Relaxed structures from a DFT study of interstitial Cl in LiTaO3 (R3c)

They can include metastable forms and reference structures, such as a clean host or a free molecule. Learned potentials proposed many of the starting structures, and made any amorphous part.

A periodic cell (ClLi38O114Ta38, charge +5), relaxed in r2SCAN:
191
Lattice="7.706 10.3812 4.6005 12.8434 -1.483 -4.6005 -5.1374 11.8642 -4.6005" pbc="T T T"
Li 7.751 10.462 -9.13
O 8.371 8.934 -7.508
O 6.133 10.558 -7.535
O 8.62 11.665 -7.549
Li 5.134 8.904 -6.923
Li 10.24 8.87 -6.862
Li 7.728 13.381 -6.86
Ta 10.301 5.927 -6.163
Ta 2.531 10.399 -6.207
Ta 7.73 10.414 -6.206
Ta 10.295 14.842 -6.193
O 4.468 7.456 -5.257
O 6.721 9.053 -5.258
O 4.212 10.206 -5.256
O 12.182 11.936 -5.25
O 12.188 2.993 -5.222
O 9.268 4.618 -5.214
O 6.766 5.728 -5.21
O 11.945 5.72 -5.232
O 9.655 7.465 -5.219
O 1.566 9.079 -5.212
O 11.863 9.076 -5.23
O -0.933 10.181 -5.237
O 9.352 10.176 -5.226
O 1.927 11.924 -5.225
O 7.069 11.91 -5.212
O 4.123 13.543 -5.218
O 9.274 13.521 -5.239
O 6.782 14.631 -5.214
O 11.927 14.632 -5.243
O 9.638 16.374 -5.235
O 11.901 17.864 -5.142
Li 10.257 2.99 -4.575
Li 2.538 7.402 -4.62
Li 7.733 7.411 -4.616
Li 12.839 7.397 -4.58
Li 0.012 11.873 -4.633
Li 5.127 11.905 -4.616
Li 10.266 11.859 -4.631
Li 7.698 16.3 -4.589
Li 12.88 16.246 -4.534
Ta 5.135 8.905 -4.06
Ta 7.702 4.416 -3.906
Ta 12.832 4.431 -3.889
Ta -0.037 8.927 -3.905
Ta 10.295 8.905 -3.885
Ta 12.889 13.346 -3.936
Ta -2.589 13.402 -3.937
Ta 2.554 13.377 -3.883
Ta 7.74 13.373 -3.905
Ta 10.281 0.078 -3.821
Ta 10.206 17.776 -3.825
Ta 15.466 17.76 -3.822
O 3.571 3.105 -2.955
O 10.94 10.45 -2.953
O 13.85 12.02 -2.956
O 0.893 13.162 -2.954
O -1.921 14.897 -2.957
O 8.629 -0.169 -2.905
O 5.81 1.502 -2.941
O 10.956 1.564 -2.905
O 8.723 3.128 -2.931
O 13.869 3.131 -2.949
O 6.048 4.231 -2.933
O 11.2 4.258 -2.919
O 3.199 5.973 -2.914
O 8.319 5.979 -2.922
O 13.498 5.972 -2.941
O 1.009 7.612 -2.92
O 11.319 7.592 -2.933
O 6.117 7.654 -2.9
O -1.662 8.688 -2.929
O 3.562 8.679 -2.897
O 8.64 8.696 -2.916
O 13.831 8.676 -2.949
O 5.723 10.38 -2.897
O 16.078 10.397 -2.926
O 0.63 10.453 -2.933
O -1.615 12.023 -2.942
O 3.563 12.047 -2.917
O 8.724 12.03 -2.933
O 6.077 13.125 -2.922
O 16.316 13.126 -2.949
O 11.207 13.192 -2.939
O 3.179 14.919 -2.931
O 8.346 14.9 -2.93
O 13.489 14.887 -2.947
O 16.416 16.434 -2.906
O 6.128 16.48 -2.92
O 11.25 16.473 -2.911
O 0.985 16.554 -2.947
O 3.491 17.615 -2.939
O 8.583 17.617 -2.907
O 13.773 17.596 -2.935
O 10.91 19.326 -2.937
Li 5.154 5.946 -2.578
Li 2.566 10.369 -2.563
Li 7.688 10.402 -2.55
Li 7.749 1.481 -2.262
Li -0.007 5.921 -2.294
Li 10.29 5.944 -2.292
Li 12.849 10.367 -2.28
Li 15.42 14.802 -2.263
Li 0.013 14.856 -2.278
Li 5.122 14.851 -2.293
Li 10.256 14.884 -2.264
Li 7.669 19.293 -2.263
Li 15.311 5.798 -2.207
Ta 5.172 2.854 -1.687
Ta -0.126 11.9 -1.688
Ta 10.357 11.963 -1.687
Ta -0.064 2.956 -1.611
Ta 10.269 3.004 -1.562
Ta 2.507 7.418 -1.631
Ta 7.736 7.373 -1.63
Ta 12.886 7.379 -1.613
Ta 15.404 11.849 -1.593
Ta 5.16 11.926 -1.63
Ta 7.678 16.301 -1.564
Ta 12.849 16.284 -1.608
Ta 2.582 16.381 -1.611
Ta 5.119 20.787 -1.592
Li 5.14 8.912 -1.535
Ta 17.98 7.425 -1.165
O 1.61 2.734 -0.656
O 4.38 4.43 -0.67
O 14.569 7.179 -0.686
O 12.241 8.939 -0.656
O 9.389 10.491 -0.666
O 19.471 10.498 -0.682
O 1.636 11.799 -0.671
O 1.549 15.045 -0.654
O 1.913 17.94 -0.685
O 1.918 0.063 -0.644
O 4.126 1.63 -0.648
O 6.761 2.784 -0.629
O 9.627 4.533 -0.632
O 1.564 6.094 -0.641
O 6.666 6.124 -0.614
O 11.863 6.109 -0.62
O 9.355 7.219 -0.64
O 4.226 7.274 -0.593
O 7.006 8.939 -0.604
O 1.958 8.972 -0.616
O 4.171 10.51 -0.6
O 14.403 10.54 -0.644
O 6.781 11.622 -0.62
O 11.942 11.67 -0.65
O 17.056 11.651 -0.632
O 4.487 13.406 -0.642
O 9.624 13.374 -0.628
O 14.77 13.394 -0.638
O 6.677 14.983 -0.63
O 11.828 15 -0.628
O 4.193 16.134 -0.62
O 9.332 16.092 -0.618
O 7.061 17.85 -0.613
O 4.12 19.453 -0.632
O 17.213 8.949 -0.537
O 1.702 20.671 -0.536
Li 2.429 4.414 -0.016
Li 7.728 4.471 0.024
Li 10.378 8.805 -0.009
Li 7.679 13.368 0.02
Li 12.833 13.366 -0.033
Li 2.598 13.498 -0.015
Li 5.158 17.806 0.026
Li 15.323 8.909 0.069
Ta 5.023 5.713 0.503
Ta 7.951 10.403 0.505
Ta 2.425 10.599 0.501
Ta 10.298 5.942 0.713
Ta 12.81 10.35 0.663
Ta 10.258 14.817 0.716
Ta 5.119 14.858 0.713
Cl 5.129 8.902 0.75
O 5.719 7.687 1.576
O 3.784 9.005 1.575
O 5.892 10.02 1.579
O 11.181 10.18 1.645
O 3.507 5.772 1.676
O 10.905 7.493 1.65
O 8.662 9.062 1.677
O 13.846 9.061 1.652
O 8.289 11.866 1.655
O 6.119 13.509 1.66
O 8.611 14.585 1.669
O 5.784 16.359 1.682
Li 10.248 11.876 2.318
Li 7.881 7.407 2.399
Li 5.061 12.028 2.393

A periodic cell (ClLi38O114Ta38, charge +5), relaxed in r2SCAN:
191
Lattice="7.706 10.3812 4.6005 12.8434 -1.483 -4.6005 -5.1374 11.8642 -4.6005" pbc="T T T"
Li 7.713 10.38 -9.191
O 8.374 8.958 -7.535
O 6.164 10.55 -7.531
O 8.641 11.681 -7.529
Li 5.146 8.902 -7.003
Li 10.293 8.868 -6.896
Li 7.697 13.364 -6.84
Ta 10.308 5.9 -6.208
Ta 2.584 10.436 -6.182
Ta 7.761 10.441 -6.24
Ta 10.258 14.829 -6.185
O 6.777 9.042 -5.257
O 4.252 10.203 -5.261
O 12.067 2.913 -5.234
O 9.28 4.605 -5.223
O 6.799 5.73 -5.215
O 11.954 5.696 -5.16
O 9.677 7.439 -5.216
O 4.513 7.479 -5.249
O 1.577 9.079 -5.243
O 11.815 9.065 -5.245
O -0.915 10.164 -5.212
O 9.369 10.176 -5.215
O 1.913 11.934 -5.21
O 7.066 11.909 -5.224
O 12.216 11.91 -5.223
O 4.114 13.488 -5.213
O 9.248 13.524 -5.249
O 6.768 14.618 -5.223
O 11.898 14.631 -5.231
O 9.641 16.389 -5.236
O 11.866 17.983 -5.193
Li 10.09 2.886 -4.598
Li 7.769 7.374 -4.639
Li 12.613 7.464 -4.601
Li -0.001 11.892 -4.613
Li 5.125 11.88 -4.57
Li 10.276 11.893 -4.591
Li 7.689 16.311 -4.636
Li 12.881 16.328 -4.586
Ta 12.557 4.195 -4.002
Ta 5.296 8.947 -4.028
Ta 10.293 0.014 -3.875
Ta 7.729 4.468 -3.871
Ta -0.001 8.949 -3.936
Ta 10.259 8.892 -3.915
Ta -2.546 13.349 -3.911
Ta 7.695 13.34 -3.879
Ta 2.542 13.383 -3.872
Ta 12.843 13.363 -3.89
Ta 10.271 17.815 -3.867
Ta 15.439 17.798 -3.875
Li -0.014 5.925 -3.198
O 3.411 5.918 -3.057
O 13.779 5.9 -3.144
O 3.593 3.113 -2.951
O 13.804 3.175 -2.969
O 11.364 7.565 -2.97
O 3.507 8.876 -3.013
O 5.792 10.446 -2.95
O 13.877 12.032 -2.954
O 8.64 -0.193 -2.924
O 5.816 1.561 -2.901
O 10.921 1.562 -2.931
O 8.717 3.127 -2.926
O 6.079 4.238 -2.919
O 11.126 4.297 -2.874
O 8.35 6.005 -2.92
O 1.033 7.547 -2.904
O 6.112 7.601 -2.925
O -1.589 8.67 -2.893
O 8.628 8.701 -2.928
O 13.796 8.673 -2.926
O 0.678 10.406 -2.899
O 10.947 10.404 -2.918
O 16.131 10.486 -2.894
O -1.553 12.021 -2.939
O 8.722 12.026 -2.94
O 3.586 12.065 -2.932
O 0.92 13.14 -2.899
O 6.063 13.145 -2.893
O 11.2 13.125 -2.933
O 16.326 13.156 -2.9
O -1.941 14.904 -2.946
O 3.203 14.908 -2.93
O 8.36 14.883 -2.941
O 13.485 14.897 -2.943
O 0.986 16.504 -2.924
O 6.153 16.489 -2.942
O 11.244 16.511 -2.87
O 16.446 16.486 -2.906
O 3.498 17.605 -2.939
O 8.658 17.629 -2.855
O 13.781 17.581 -2.935
O 10.911 19.323 -2.893
Li 2.577 10.551 -2.382
Li 10.29 14.819 -2.386
Li 7.713 1.499 -2.266
Li 5.298 5.883 -2.303
Li 7.705 10.415 -2.293
Li 12.881 10.444 -2.306
Li 0 14.849 -2.254
Li 5.119 14.837 -2.296
Li 15.419 14.862 -2.286
Li 7.721 19.332 -2.326
Li 10.281 5.989 -2.233
Ta 2.801 7.402 -2.191
Li 15.624 5.921 -1.872
Ta 5.145 3.005 -1.578
Ta 7.714 7.44 -1.609
Ta 18.019 7.446 -1.567
Ta 10.303 11.793 -1.627
Ta -0.032 11.872 -1.599
Ta 5.12 11.858 -1.601
Ta 2.589 16.332 -1.573
Ta 7.681 16.291 -1.625
Ta 12.877 16.31 -1.588
Ta 5.119 20.761 -1.595
Ta 10.233 2.937 -1.531
Ta 12.805 7.565 -1.52
Ta 15.377 11.92 -1.547
Li 10.269 17.787 -0.914
O 6.653 6.129 -0.655
O 11.868 6.111 -0.688
O 14.482 7.205 -0.651
O 4.059 7.265 -0.661
O 4.062 10.504 -0.655
O 14.376 10.549 -0.653
O 11.839 14.966 -0.672
O 1.935 0.057 -0.629
O 4.136 1.667 -0.627
O 1.645 2.776 -0.626
O 6.779 2.791 -0.605
O 4.473 4.535 -0.643
O 9.628 4.498 -0.61
O 9.349 7.219 -0.635
O 7.041 8.949 -0.621
O 12.141 8.979 -0.582
O 17.347 8.954 -0.613
O 9.259 10.533 -0.639
O 19.556 10.546 -0.648
O 1.635 11.559 -0.621
O 6.759 11.631 -0.626
O 17.033 11.635 -0.621
O 11.918 11.672 -0.612
O 4.476 13.375 -0.614
O 9.591 13.355 -0.643
O 14.75 13.423 -0.604
O 1.552 15.016 -0.644
O 6.71 14.999 -0.598
O 4.223 16.096 -0.626
O 9.326 16.09 -0.602
O 1.945 17.87 -0.636
O 4.155 19.439 -0.618
O 1.664 20.565 -0.63
O 1.715 6.251 -0.467
O 7.094 17.786 -0.546
O 1.81 8.62 -0.44
Li 7.637 13.308 -0.1
Li 7.719 4.471 0.039
Li 5.106 8.898 0.013
Li 15.416 8.933 0.034
Li 2.528 13.41 -0.021
Li 12.854 13.38 0.036
Li 5.15 17.779 0.011
Li 2.65 4.327 0.106
Li 10.236 8.915 0.081
Cl 2.159 7.408 0.487
Ta 10.26 14.687 0.584
Ta 5.172 5.93 0.706
Ta 10.27 5.949 0.705
Ta 7.681 10.343 0.68
Ta 5.105 14.801 0.716
Ta 12.862 10.449 0.76
Ta 2.633 10.54 0.782
O 5.741 7.494 1.641
O 8.383 11.901 1.65
O 6.174 13.504 1.645
O 3.463 5.76 1.657
O 10.931 7.472 1.671
O 3.521 9.066 1.683
O 8.713 9.062 1.672
O 13.867 9.09 1.66
O 6.048 10.194 1.676
O 11.218 10.185 1.698
O 8.695 14.675 1.724
O 5.775 16.346 1.664
Li 7.696 7.407 2.333
Li 10.328 11.846 2.321
Li 5.172 11.9 2.399
Ta 7.757 13.247 2.917

A periodic cell (ClLi16O48Ta16, charge +5), relaxed in r2SCAN:
81
Lattice="5.1374 -8.8982 0 -5.1374 -8.8982 0 -5.1374 -2.9661 -9.201" pbc="T T T"
Li -2.649 -16.311 -9.159
Li -7.662 -16.247 -9.161
Li -5.098 -11.936 -9.16
Ta -7.614 -10.355 -8.557
Ta -5.162 -6.038 -8.559
Ta -2.646 -10.315 -8.549
Ta -5.14 -14.834 -8.436
O -4.262 -19.313 -7.561
O -1.698 -11.834 -7.555
O -4.314 -4.452 -7.562
O -4.079 -16.079 -7.451
O -6.75 -15.126 -7.456
O -4.589 -13.287 -7.456
O -4.247 -10.6 -7.516
O -7.053 -8.819 -7.518
O -4.113 -7.277 -7.512
O -1.565 -14.973 -7.443
O -6.801 -11.663 -7.44
O -1.91 -8.95 -7.444
Li -2.738 -13.442 -6.953
Li -5.134 -17.61 -6.946
Li -7.543 -13.449 -6.945
Ta 0.001 -11.87 -6.878
Li -5.137 -8.901 -6.875
Ta -2.499 -16.344 -6.184
Ta -5.153 -11.795 -6.178
Ta -2.627 -7.462 -6.177
O -3.567 -17.593 -5.177
Li -5.136 -14.829 -5.233
O -3.122 -14.708 -5.226
O -6.243 -13.151 -5.22
O -3.538 -12.087 -5.171
O -5.826 -10.305 -5.196
O -3.571 -8.788 -5.194
O -0.905 -7.729 -5.217
O -6.02 -7.591 -5.187
O -3.179 -5.904 -5.182
O -0.753 -12.984 -5.038
O 1.343 -11.948 -5.04
O -0.603 -10.649 -5.037
Li -2.531 -19.174 -4.471
Li -2.685 -10.403 -4.474
Li -5.065 -6.014 -4.474
Cl -0.006 -11.858 -4.197
Ta -5.139 -8.898 -3.903
Ta -2.763 -13.398 -3.8
Ta 0.055 -8.706 -3.796
Ta -2.436 -4.593 -3.796
O 0.915 -13.541 -2.958
O -1.906 -11.817 -2.962
O 0.989 -10.234 -2.956
O -1.611 -18.041 -2.863
O -1.596 -14.609 -2.891
O -4.122 -10.17 -2.861
O -1.58 -9.109 -2.897
O -4.543 -7.377 -2.866
O -1.965 -2.968 -2.904
O -4.326 -13.489 -2.823
O 0.761 -7.304 -2.826
O -1.568 -5.899 -2.825
Li -2.46 -16.341 -2.292
Li -5.169 -11.76 -2.306
Li -2.644 -7.495 -2.299
Li 0.006 -11.866 -1.873
Ta -0.017 -14.818 -1.553
Ta -2.546 -10.379 -1.559
Ta 2.563 -10.408 -1.554
Ta -0.001 -5.938 -1.542
Li -5.136 -8.901 -1
O -1.029 -16.145 -0.62
O -0.631 -13.283 -0.587
O -3.57 -11.709 -0.625
O 1.546 -11.702 -0.583
O -0.918 -10.607 -0.581
O -3.185 -8.834 -0.622
O 1.92 -8.848 -0.629
O -0.938 -7.292 -0.56
O -3.486 -6.132 -0.622
O 1.643 -6.066 -0.555
O -0.707 -4.444 -0.561
O -0.922 -1.718 -0.616

A periodic cell (ClLi38O114Ta38, charge +5), relaxed in r2SCAN:
191
Lattice="7.706 10.3812 4.6005 12.8434 -1.483 -4.6005 -5.1374 11.8642 -4.6005" pbc="T T T"
Li 7.694 10.382 -9.184
O 8.348 8.95 -7.534
O 6.153 10.551 -7.529
O 8.642 11.678 -7.519
Li 5.142 8.9 -7.007
Li 10.249 8.865 -6.88
Li 7.69 13.372 -6.864
Ta 10.289 5.911 -6.193
Ta 2.56 10.416 -6.176
Ta 7.752 10.44 -6.232
Ta 10.26 14.804 -6.172
O 12.288 3.072 -5.242
O 9.292 4.606 -5.2
O 6.799 5.73 -5.209
O 11.972 5.696 -5.244
O 9.647 7.449 -5.22
O 4.497 7.467 -5.234
O 6.76 9.04 -5.234
O 11.83 9.029 -5.211
O 1.556 9.061 -5.233
O -0.937 10.232 -5.233
O 4.228 10.19 -5.243
O 9.365 10.168 -5.229
O 1.909 11.921 -5.208
O 7.061 11.904 -5.219
O 12.226 11.88 -5.217
O 4.113 13.476 -5.207
O 9.264 13.513 -5.232
O 6.775 14.609 -5.229
O 11.912 14.614 -5.228
O 9.637 16.363 -5.23
O 11.831 17.963 -5.23
Li 10.222 2.922 -4.578
Li 7.757 7.373 -4.627
Li 0.006 11.926 -4.637
Li 5.118 11.868 -4.562
Li 10.28 11.871 -4.582
Li 7.688 16.295 -4.569
Li 12.865 16.308 -4.57
Li 12.694 7.399 -4.492
Ta 5.273 8.938 -4.02
Ta -0.108 8.995 -4.017
Ta 10.273 0.013 -3.873
Ta 7.74 4.457 -3.864
Ta 10.254 8.878 -3.903
Ta -2.545 13.339 -3.903
Ta 7.688 13.339 -3.869
Ta 12.854 13.339 -3.872
Ta 2.541 13.373 -3.868
Ta 10.272 17.796 -3.88
Ta 15.426 17.784 -3.869
Ta 12.672 4.396 -3.827
O 3.379 5.931 -3.006
O 13.528 5.96 -2.982
O 0.876 7.452 -3.006
O 3.445 8.859 -3.007
O 8.626 -0.212 -2.925
O 5.777 1.534 -2.9
O 10.916 1.561 -2.935
O 3.581 3.13 -2.938
O 8.708 3.119 -2.906
O 13.839 3.16 -2.946
O 6.078 4.216 -2.922
O 11.116 4.288 -2.879
O 8.314 6.002 -2.903
O 6.057 7.601 -2.884
O 11.286 7.565 -2.936
O -1.652 8.679 -2.939
O 8.599 8.696 -2.927
O 13.795 8.678 -2.947
O 0.663 10.341 -2.881
O 5.771 10.436 -2.938
O 10.927 10.402 -2.917
O 16.133 10.469 -2.875
O -1.558 11.998 -2.926
O 8.715 12.022 -2.935
O 13.874 12.009 -2.932
O 3.581 12.055 -2.923
O 0.919 13.098 -2.901
O 6.055 13.136 -2.9
O 11.196 13.121 -2.929
O 16.327 13.145 -2.9
O -1.922 14.89 -2.935
O 3.217 14.879 -2.906
O 8.336 14.881 -2.933
O 13.482 14.877 -2.925
O 0.999 16.381 -2.88
O 6.143 16.475 -2.926
O 11.255 16.5 -2.872
O 16.418 16.472 -2.899
O 3.463 17.571 -2.935
O 8.662 17.595 -2.869
O 13.766 17.575 -2.934
O 10.904 19.292 -2.869
Li -0.152 5.838 -2.375
Li 5.289 5.849 -2.37
Li 2.562 10.555 -2.371
Li 10.274 14.826 -2.403
Li 7.699 19.283 -2.399
Li 7.693 1.48 -2.285
Ta 2.567 7.414 -2.332
Li 7.691 10.414 -2.281
Li 12.871 10.379 -2.263
Li 5.144 14.817 -2.275
Li 15.414 14.842 -2.277
Li 10.223 5.971 -2.199
Li -0.008 14.768 -2.203
Li 15.41 5.929 -1.915
Ta 0.05 2.944 -1.595
Ta 5.142 2.989 -1.593
Ta 12.826 7.439 -1.573
Ta 18.008 7.415 -1.572
Ta 7.697 7.469 -1.596
Ta -0.046 11.829 -1.597
Ta 10.302 11.793 -1.63
Ta 5.114 11.858 -1.594
Ta 7.676 16.287 -1.573
Ta 12.875 16.3 -1.576
Ta 5.062 20.772 -1.63
Ta 10.236 2.921 -1.533
Ta 15.39 11.919 -1.531
Ta 2.626 16.301 -1.533
Li 10.273 17.798 -1.049
O 1.921 0.06 -0.627
O 4.135 1.665 -0.618
O 1.676 2.764 -0.611
O 6.773 2.78 -0.6
O 9.627 4.487 -0.61
O 4.489 4.555 -0.642
O 6.604 6.142 -0.64
O 11.834 6.103 -0.63
O 9.311 7.197 -0.618
O 14.487 7.199 -0.63
O 12.206 8.948 -0.632
O 17.348 8.942 -0.629
O 7.041 8.969 -0.613
O 4.084 10.51 -0.642
O 9.26 10.532 -0.627
O 14.399 10.554 -0.627
O 19.557 10.58 -0.617
O 1.655 11.557 -0.641
O 6.763 11.649 -0.618
O 11.915 11.66 -0.619
O 17.05 11.66 -0.608
O 4.48 13.378 -0.603
O 9.586 13.353 -0.634
O 14.75 13.425 -0.603
O 1.57 14.994 -0.61
O 6.701 14.975 -0.603
O 11.847 14.97 -0.642
O 4.251 16.103 -0.607
O 9.355 16.099 -0.635
O 1.94 17.842 -0.629
O 7.04 17.848 -0.644
O 4.14 19.442 -0.618
O 1.644 20.545 -0.632
O 1.843 6.271 -0.491
O 3.918 7.36 -0.492
O 1.937 8.613 -0.492
Li 7.763 4.432 0.016
Li 10.275 8.888 0.019
Li 15.404 8.921 0.029
Li 7.642 13.324 -0.024
Li 2.539 13.388 -0.018
Li 12.854 13.357 0.042
Li 5.141 17.777 0.043
Li 2.65 4.331 0.112
Li 5.196 9.03 0.109
Cl 2.565 7.415 0.349
Ta 10.24 14.69 0.581
Ta 10.262 5.924 0.727
Ta 7.698 10.407 0.699
Ta 12.844 10.398 0.732
Ta 5.12 14.792 0.737
Ta 5.264 5.811 0.774
Ta 2.607 10.553 0.774
O 3.483 5.769 1.621
O 3.532 9.031 1.619
O 5.752 7.44 1.654
O 10.899 7.469 1.671
O 8.681 9.062 1.683
O 13.854 9.066 1.669
O 6.043 10.17 1.665
O 11.19 10.169 1.668
O 8.367 11.93 1.675
O 6.175 13.526 1.698
O 8.689 14.681 1.716
O 5.745 16.355 1.675
Li 7.69 7.388 2.336
Li 10.31 11.859 2.317
Li 5.195 11.886 2.401

A periodic cell (ClLi38O114Ta38, charge +2, atomic moments summing to 0.9 μB), relaxed in r2SCAN:
191
Lattice="7.706 10.3812 4.6005 12.8434 -1.483 -4.6005 -5.1374 11.8642 -4.6005" pbc="T T T"
Li 7.687 10.373 -9.169
O 8.362 8.959 -7.531
O 6.155 10.53 -7.539
O 8.618 11.682 -7.518
Li 5.267 8.847 -6.872
Li 10.281 8.904 -6.856
Li 7.686 13.346 -6.866
Ta 2.696 10.167 -6.375
Ta 10.299 5.954 -6.194
Ta 7.711 10.392 -6.172
Ta 10.3 14.756 -6.225
O 1.945 11.93 -5.281
O 11.825 17.924 -5.256
O 12.187 3.011 -5.229
O 9.28 4.607 -5.236
O 6.795 5.744 -5.235
O 11.925 5.718 -5.213
O 4.481 7.473 -5.231
O 9.644 7.472 -5.231
O 1.557 9.11 -5.236
O 6.692 9.062 -5.238
O 11.843 9.096 -5.216
O -1.046 10.004 -5.216
O 4.213 10.192 -5.232
O 9.35 10.184 -5.216
Cl 0.32 11.793 -5.218
O 7.047 11.912 -5.226
O 12.234 11.917 -5.19
O 4.065 13.51 -5.241
O 9.268 13.487 -5.239
O 6.759 14.604 -5.227
O 11.912 14.602 -5.197
O 9.611 16.307 -5.239
Li 10.287 2.954 -4.583
Li 7.716 7.439 -4.576
Li 12.845 7.425 -4.577
Li 10.295 11.849 -4.564
Li 5.119 11.87 -4.582
Li 7.653 16.28 -4.583
Li 12.844 16.304 -4.555
Li 2.575 7.413 -4.55
Ta 10.24 17.663 -3.971
Ta 10.294 -0.018 -3.897
Ta 12.851 4.426 -3.887
Ta 7.767 4.479 -3.932
Ta 0.033 8.891 -3.852
Ta 5.136 8.903 -3.878
Ta 10.285 8.904 -3.879
Ta -2.588 13.298 -3.889
Ta 7.702 13.335 -3.878
Li -0.02 14.802 -3.885
Ta 15.414 17.811 -3.869
Ta 12.837 13.336 -3.804
Ta 2.625 13.466 -3.811
O 5.819 1.54 -2.968
O 3.568 3.113 -2.991
O 6.062 4.33 -2.957
O 8.634 -0.243 -2.924
O 10.893 1.514 -2.914
O 8.691 3.133 -2.928
O 13.86 3.095 -2.94
O 11.193 4.222 -2.921
O 3.218 5.965 -2.924
O 8.363 5.991 -2.935
O 13.489 5.954 -2.915
O 1.015 7.536 -2.936
O 6.142 7.586 -2.93
O 11.288 7.576 -2.928
O -1.628 8.684 -2.907
O 3.486 8.679 -2.93
O 8.628 8.694 -2.931
O 13.773 8.675 -2.918
O 5.762 10.442 -2.931
O 10.917 10.432 -2.915
O 16.062 10.428 -2.916
O -1.585 12.038 -2.888
O 3.541 12.044 -2.929
O 8.696 12.013 -2.916
O 13.844 12.01 -2.897
O 6.046 13.142 -2.932
O 11.183 13.142 -2.892
O 16.328 13.141 -2.921
O 0.945 13.284 -2.857
O -1.821 14.851 -2.917
O 3.293 14.931 -2.898
O 8.346 14.875 -2.944
O 13.5 14.876 -2.896
O 0.962 16.385 -2.937
O 11.283 16.442 -2.946
O 6.139 16.484 -2.928
O 16.424 16.487 -2.926
O 3.455 17.597 -2.933
O 8.636 17.594 -2.93
O 13.764 17.579 -2.926
O 11.02 19.218 -2.943
O 0.676 10.374 -2.838
Li 7.759 1.465 -2.329
Li -0.008 5.916 -2.263
Li 10.282 5.941 -2.279
Li 15.43 5.932 -2.341
Li 5.137 5.997 -2.262
Li 7.691 10.371 -2.292
Li 12.843 10.363 -2.292
Li 10.268 14.814 -2.271
Li 15.419 14.839 -2.3
Li 7.669 19.256 -2.28
Li 2.591 10.372 -2.248
Li 5.185 14.842 -2.221
Ta 5.16 3.041 -1.818
Li 0.045 14.833 -1.82
Ta 0.001 2.962 -1.583
Ta 10.269 2.968 -1.598
Ta 2.566 7.41 -1.578
Ta 7.705 7.43 -1.587
Ta 12.848 7.382 -1.591
Ta 17.967 7.405 -1.58
Ta 10.251 11.846 -1.565
Ta 0.013 11.872 -1.604
Ta 5.121 11.877 -1.587
Ta 15.429 11.871 -1.572
Ta 7.691 16.314 -1.596
Ta 12.843 16.32 -1.573
Ta 5.055 20.734 -1.648
Ta 2.563 16.357 -1.545
O 1.951 0.048 -0.624
O 4.049 1.844 -0.648
O 6.686 2.73 -0.577
O 1.612 2.769 -0.595
O 4.541 4.466 -0.62
O 9.608 4.489 -0.627
O 1.563 6.08 -0.624
O 6.707 6.101 -0.625
O 11.825 6.08 -0.631
O 4.219 7.182 -0.626
O 9.351 7.207 -0.634
O 14.497 7.186 -0.625
O 1.931 8.93 -0.618
O 12.21 8.932 -0.622
O 17.319 8.932 -0.625
O 7.049 8.956 -0.637
O 4.124 10.546 -0.642
O 9.265 10.523 -0.61
O 14.405 10.543 -0.637
O 19.533 10.528 -0.634
O 11.91 11.633 -0.614
O 1.651 11.662 -0.619
O 6.771 11.666 -0.622
O 17.064 11.657 -0.61
O 4.482 13.41 -0.634
O 9.612 13.389 -0.627
O 14.766 13.401 -0.624
O 1.57 15.027 -0.582
O 6.687 14.991 -0.64
O 11.838 14.99 -0.634
O 4.201 16.136 -0.604
O 9.364 16.103 -0.647
O 7.091 17.817 -0.603
O 1.889 17.863 -0.626
O 4.088 19.42 -0.649
O 1.632 20.561 -0.616
Li 12.829 13.333 -0.16
Li 15.381 8.899 -0.126
Li 2.576 4.449 -0.031
Li 7.689 4.487 -0.016
Li 5.119 8.901 0.029
Li 10.271 8.88 -0.023
Li 2.564 13.357 0.039
Li 7.693 13.36 0.028
Li 5.149 17.809 0.034
Ta 5.142 5.935 0.717
Ta 10.244 5.921 0.703
Ta 12.847 10.345 0.685
Ta 2.566 10.393 0.716
Ta 7.67 10.402 0.703
Ta 5.135 14.831 0.727
Ta 10.242 14.862 0.681
O 10.893 7.46 1.65
O 13.909 9.019 1.613
O 3.494 5.709 1.671
O 5.792 7.445 1.683
O 8.669 9.048 1.67
O 3.583 9.056 1.655
O 6.045 10.167 1.675
O 11.221 10.151 1.696
O 8.347 11.904 1.682
O 6.134 13.505 1.667
O 8.623 14.617 1.674
O 5.784 16.36 1.677
Li 7.666 7.413 2.335
Li 5.135 11.86 2.319
Li 10.279 11.875 2.326
